Crystal record: ScZr2Fe (Pnma)

The starting structure is a calculated one from the Alexandria database (agm003622903).

Method
We optimised the atoms and lattice with plane-wave r2SCAN in our DFT code, keeping the symmetry. For comparison we relaxed it with PBEsol (our DFT code) and the hybrid HISS+SOC (our DFT code).

Computing times, on virtual CPUs of a shared AMD EPYC server
Method | k-points | One run
r2SCAN (our DFT code) | 5×4×5 | 1.7 min on 1 CPU
r2SCAN (VASP) | 5×4×5 | not given
PBEsol (our DFT code) | 5×4×5 | 67 s on 1 CPU
SCAN+rVV10 (VASP) | 5×4×5 | not given
r2SCAN+rVV10 (our DFT code) | 5×4×5 | 39 s on 2 CPUs
HSE06 (our DFT code) | 5×4×5 | 65 s on 8 CPUs
HISS+SOC (our DFT code) | 5×4×5 | 9.2 min on 16 CPUs
One run is the wall time to compute the 16-atom cell from scratch, at fixed geometry with those k-points, plus any analysis of its bands, orbitals and charges, which differs between methods.

The properties listed below are for a state with no moment on Fe. HISS+SOC tends to make a metal's bands too wide and its moments too large, so a GGA is often nearer to measurement. HISS is a doubly range-separated hybrid on PBE, with exact exchange only at middle range. The density of states is a broadened average over interpolated bands, and can be 20% or more from the value at the Fermi level itself. The k-mesh alone can make changes of about 3% in the density of states, so its trend here is hardly resolved.

Structure
The crystal is orthorhombic (Pnma). Its primitive cell in POSCAR format:
ScZr2Fe
1.0
6.3118 0 0
0 8.9074 0
0 0 5.7202
Sc Fe Zr
4 4 8
Direct
0.0359 0.25 0.1375
0.9641 0.75 0.8625
0.4641 0.75 0.6375
0.5359 0.25 0.3625
0.3875 0.25 0.9175
0.6125 0.75 0.0825
0.1125 0.75 0.4175
0.8875 0.25 0.5825
0.1687 0.0627 0.6778
0.8313 0.9373 0.3222
0.3313 0.9373 0.1778
0.6687 0.0627 0.8222
0.6687 0.4373 0.8222
0.3313 0.5627 0.1778
0.8313 0.5627 0.3222
0.1687 0.4373 0.6778

Properties
Property | Method and value
Formation energy (eV/atom) | r2SCAN gives 0.046, PBEsol gives −0.124
Bulk modulus (GPa) | PBEsol gives 101
Density of states within 0.4 eV of E_F (states/eV per atom) | r2SCAN gives 1.03, PBEsol gives 1.10, HISS+SOC gives 0.73
Shear modulus (GPa) | PBEsol gives 27

The hybrid HSE06 in our DFT code disagrees on the formation energy, giving 0.261 eV/atom.

Stability
At 0 K, PBEsol finds no imaginary vibration at the zone centre, though the hybrid HSE06 in our DFT code finds it unstable against strain. In r2SCAN it is unstable against its elements.